Crystal record: Hf5Sn2 (C2/m)

This crystal was derived from Nb5Sn2 (C2/m) by replacing Nb by Hf.

How was it computed?
Structure relaxed by r2SCAN in the program VASP. Also run on that structure: BEEF-vdW (VASP). Relaxed separately: PBEsol (GPAW) and the machine-learned potential MACE-MPA-0.

Computing times, on virtual CPUs of a shared Intel Xeon server
Method | k-points | One run
r2SCAN (VASP) | 11×11×5 | not given
PBEsol (GPAW) | 11×11×5 | 3.1 min on 8 CPUs
BEEF-vdW (VASP) | 11×11×5 | not given
MACE-MPA-0 | n/a | under 1 s on 1 CPU
One run is the wall time to compute the 7-atom cell from scratch, at fixed geometry with those k-points, plus any analysis of its bands, orbitals and charges, which differs between methods.

BEEF-vdW is a GGA with nonlocal correlation for dispersion forces, fitted with surface chemistry in mind. The density of states is a broadened average over interpolated bands, and can be 20% or more from the value at the Fermi level itself.

Where are the atoms?
The crystal is monoclinic (C2/m). Its primitive cell in JSON:
{"lattice_angstrom": [[5.2102, -2.0123, -0.0605], [5.2102, 2.0123, -0.0605], [-0.7301, 0.0, 7.2557]], "species": ["Hf", "Hf", "Hf", "Hf", "Hf", "Sn", "Sn"], "fractional": [[0.0, 0.0, 0.0], [0.141, 0.141, 0.4296], [0.859, 0.859, 0.5704], [0.2855, 0.2855, 0.8588], [0.7145, 0.7145, 0.1412], [0.4241, 0.4241, 0.2732], [0.5759, 0.5759, 0.7268]]}

What is known of its stability?
At 0 K, MACE-MPA-0 finds no imaginary vibration in a supercell of 56 atoms.

What does the calculation predict?
Property | r2SCAN | PBEsol | MACE-MPA-0 | BEEF-vdW
Formation energy (eV/atom) | −0.279 | −0.313 | −0.267 | n/a
Volume per atom (Å³) | 21.71 | 21.25 | 21.64 | n/a
Bulk modulus (GPa) | n/a | n/a | 113 | n/a
Density of states at E_F (states/eV per atom) | 0.74 | 0.91 | n/a | 0.89

It has no band gap in r2SCAN, and the states at the Fermi level are mainly Hf d.